Relaxed structures: CaHfO2F2

In CaHfO2F2, a fraction x of the Ca atoms was replaced by Sr. Every composition used one cell of 12 atoms with 2 of these sites, and the atoms and the lattice relaxed.

CaHfO2F2 (R3m), relaxed in PBE (VASP):
{"group": "R3m", "cell": {"a": 3.711, "c": 18.854}, "sites": [["Ca", "3a", 0, 0, 0.7456], ["F", "3a", 0, 0, 0.1396], ["F", "3a", 0, 0, 0.881], ["Hf", "3a", 0, 0, 0.2614], ["O", "3a", 0, 0, 0.3647], ["O", "3a", 0, 0, 0.6078]]}

SrHfO2F2 (R3m), relaxed in PBE (VASP):
{"group": "R3m", "cell": {"a": 3.791, "c": 19.586}, "sites": [["F", "3a", 0, 0, 0.1442], ["F", "3a", 0, 0, 0.8843], ["Hf", "3a", 0, 0, 0.2606], ["O", "3a", 0, 0, 0.3597], ["O", "3a", 0, 0, 0.605], ["Sr", "3a", 0, 0, 0.7463]]}
